Zr3Se5Te (R3)

Zr3Se5Te was modelled from Hf3Se5Te (R3; itself made from HfSe2 by substitution) by replacing Hf by Zr.

We optimised the atoms and lattice with plane-wave r2SCAN+D3(BJ) in VASP, keeping the symmetry. We then ran the hybrid HSE06+D3(BJ) (VASP) and N12 (VASP) on the result. For comparison we relaxed it with rev-vdW-DF2 (VASP).

Computing times, on virtual CPUs of a shared Intel Xeon server
Method | k-points | One run
r2SCAN+D3(BJ) (VASP) | 6×6×6 | not given
r2SCAN+D3(BJ) (GPAW) | 6×6×6 | 5.2 min on 8 CPUs
rev-vdW-DF2 (VASP) | 6×6×6 | not given
N12 (VASP) | 6×6×6 | not given
HSE06+D3(BJ) (VASP) | 3×3×3 | not given
One run is the wall time to compute the 9-atom cell from scratch, at fixed geometry with those k-points, plus any analysis of its bands, orbitals and charges, which differs between methods.

Spin-orbit coupling is left out of the properties listed below, though the crystal holds Te. N12 is a nonseparable gradient functional of the Minnesota family, fitted to molecules and solids. N12 typically makes a semiconductor's gap 0.9 eV too narrow. The density of states is a broadened average over interpolated bands, and can be 20% or more from the value at the Fermi level itself.

The crystal is trigonal (R3). Its primitive cell in extended XYZ format, in Å:
9
Lattice="3.3079 1.9098 6.3247 -3.3079 1.9098 6.3247 0 -3.8196 6.3247" pbc="T T T"
Se 1.084 1.885 7.903
Se 0 0 17.444
Se 1.091 -1.881 7.903
Se 0 0 11.12
Se -2.175 -0.004 7.903
Te 0 0 4.523
Zr -1.068 1.91 12.691
Zr -1.121 -1.88 12.691
Zr 2.188 -0.031 12.691

Property | Method and value
Band gap (eV) | r2SCAN+D3(BJ) gives 0.45, HSE06+D3(BJ) gives 0.78, rev-vdW-DF2 gives 0.00, N12 gives 0.17
Formation energy (eV/atom) | r2SCAN+D3(BJ) gives −1.487, rev-vdW-DF2 gives −1.283
Volume per atom (Å³) | r2SCAN+D3(BJ) gives 26.64, rev-vdW-DF2 gives 26.14
Density of states at E_F (states/eV per atom) | rev-vdW-DF2 gives 0.09

In r2SCAN+D3(BJ) the gap is indirect; the valence edge is mainly Se p and Te p; the conduction edge is mainly Zr d.